Relaxed structures: SrCd2Ge2

One point defect at a time was put into SrCd2Ge2: Cd-on-Ge antisite; C interstitial. The perfect cell has 25 atoms. Its lattice was held, and the atoms relaxed.

A neutral Cd-on-Ge antisite in SrCd2Ge2 (I4/mmm), 25-atom cell, relaxed in r2SCAN:
{"group": "I4", "cell": {"a": 10.156, "c": 11.598}, "sites": [["Cd", "2a", 0, 0, 0.9913], ["Cd", "4b", 0, 0.5, 0.3473], ["Cd", "8c", 0.0999, 0.7994, 0.8502], ["Cd", "8c", 0.1021, 0.8004, 0.3508], ["Ge", "2a", 0, 0, 0.2149], ["Ge", "8c", 0.0987, 0.3015, 0.4906], ["Ge", "8c", 0.1001, 0.2988, 0.7069], ["Sr", "2a", 0, 0, 0.6027], ["Sr", "8c", 0.1016, 0.303, 0.1005]]}

A neutral Cd-on-Ge antisite in SrCd2Ge2 (I4/mmm), 25-atom cell, relaxed in PBEsol:
{"group": "I4", "cell": {"a": 9.977, "c": 11.671}, "sites": [["Cd", "2a", 0, 0, 0.9922], ["Cd", "4b", 0, 0.5, 0.3479], ["Cd", "8c", 0.1004, 0.7983, 0.8505], ["Cd", "8c", 0.1018, 0.7996, 0.3496], ["Ge", "2a", 0, 0, 0.2132], ["Ge", "8c", 0.0992, 0.3006, 0.4915], ["Ge", "8c", 0.0996, 0.298, 0.7068], ["Sr", "2a", 0, 0, 0.6027], ["Sr", "8c", 0.1015, 0.3037, 0.1007]]}

A neutral Cd-on-Ge antisite in SrCd2Ge2 (I4/mmm), 25-atom cell, relaxed in r2SCAN+SOC:
{"group": "I4", "cell": {"a": 10.164, "c": 11.565}, "sites": [["Cd", "2a", 0, 0, 0.9911], ["Cd", "4b", 0, 0.5, 0.3472], ["Cd", "8c", 0.0999, 0.7994, 0.8502], ["Cd", "8c", 0.1021, 0.8006, 0.3511], ["Ge", "2a", 0, 0, 0.215], ["Ge", "8c", 0.0986, 0.3017, 0.4904], ["Ge", "8c", 0.1003, 0.2989, 0.7071], ["Sr", "2a", 0, 0, 0.6029], ["Sr", "8c", 0.1015, 0.3028, 0.1004]]}

A neutral C interstitial in SrCd2Ge2 (I4/mmm), 25-atom cell, relaxed in r2SCAN:
26
Lattice="-2.2708 6.8125 5.799 -6.8125 -2.2708 -5.799 2.2708 -6.8125 5.799" pbc="T T T"
Cd -4.504 -2.25 -2.921
Cd -6.65 0.012 -2.704
Ge -6.736 -2.314 -1.262
Sr -4.645 -4.649 -0.018
Sr -4.287 0.236 -0.018
Ge -2.275 -6.833 1.219
Ge -6.736 -2.314 1.227
Ge -2.274 -2.236 1.208
Ge -6.694 2.352 1.209
Ge -2.224 2.251 1.785
Cd -2.341 -4.526 2.715
Cd 0.065 -2.164 2.656
Cd -6.65 0.012 2.668
Cd -4.504 -2.25 2.886
Cd -2.243 -0.137 3.024
Cd -4.612 2.286 3.049
Ge 0.047 -4.562 3.979
Ge -4.546 -0.02 4.545
Ge -4.423 -4.46 4.555
Ge -4.545 4.577 4.556
Sr 2.1 -6.536 5.781
C 0.186 -4.133 5.781
Sr -1.971 -2.433 5.781
Sr -2.228 2.271 5.781
Cd -2.243 -0.137 8.539
Cd 0.065 -2.164 8.907

A neutral C interstitial in SrCd2Ge2 (I4/mmm), 25-atom cell, relaxed in PBEsol:
26
Lattice="-2.231 6.6929 5.8355 -6.6929 -2.231 -5.8355 2.231 -6.6929 5.8355" pbc="T T T"
Cd -4.42 -2.208 -2.936
Cd -6.511 0.014 -2.741
Ge -6.607 -2.257 -1.255
Sr -4.574 -4.599 -0.018
Sr -4.22 0.233 -0.018
Ge -2.222 -6.707 1.217
Ge -6.607 -2.257 1.219
Ge -2.23 -2.181 1.21
Ge -6.595 2.311 1.21
Ge -2.182 2.221 1.808
Cd -2.316 -4.431 2.735
Cd 0.062 -2.098 2.707
Cd -6.511 0.014 2.706
Cd -4.42 -2.208 2.901
Cd -2.197 -0.137 3.06
Cd -4.547 2.262 3.065
Ge 0.049 -4.472 3.992
Ge -4.364 -4.382 4.59
Ge -4.453 -0.014 4.583
Ge -4.461 4.512 4.59
Sr 2.081 -6.459 5.818
C 0.14 -4.202 5.818
Sr -1.959 -2.386 5.818
Sr -2.183 2.247 5.818
Cd -2.197 -0.137 8.576
Cd 0.062 -2.098 8.929

A neutral C interstitial in SrCd2Ge2 (I4/mmm), 25-atom cell, relaxed in r2SCAN+SOC:
26
Lattice="-2.2728 6.8184 5.7827 -6.8184 -2.2728 -5.7827 2.2728 -6.8184 5.7827" pbc="T T T"
Cd -4.507 -2.253 -2.912
Cd -6.655 0.013 -2.694
Ge -6.744 -2.316 -1.263
Sr -4.648 -4.644 -0.018
Sr -4.292 0.231 -0.018
Ge -2.277 -6.842 1.218
Ge -6.744 -2.316 1.228
Ge -2.277 -2.245 1.206
Ge -6.697 2.355 1.209
Ge -2.221 2.248 1.776
Cd 0.066 -2.173 2.646
Cd -2.338 -4.534 2.706
Cd -6.655 0.013 2.659
Cd -4.507 -2.253 2.877
Cd -2.246 -0.139 3.006
Cd -4.611 2.284 3.042
Ge 0.052 -4.57 3.971
Ge -4.424 -4.463 4.539
Ge -4.55 -0.024 4.529
Ge -4.549 4.574 4.542
Sr 2.106 -6.547 5.765
C 0.168 -4.092 5.765
Sr -1.981 -2.424 5.765
Sr -2.231 2.271 5.765
Cd -2.246 -0.139 8.524
Cd 0.066 -2.173 8.884
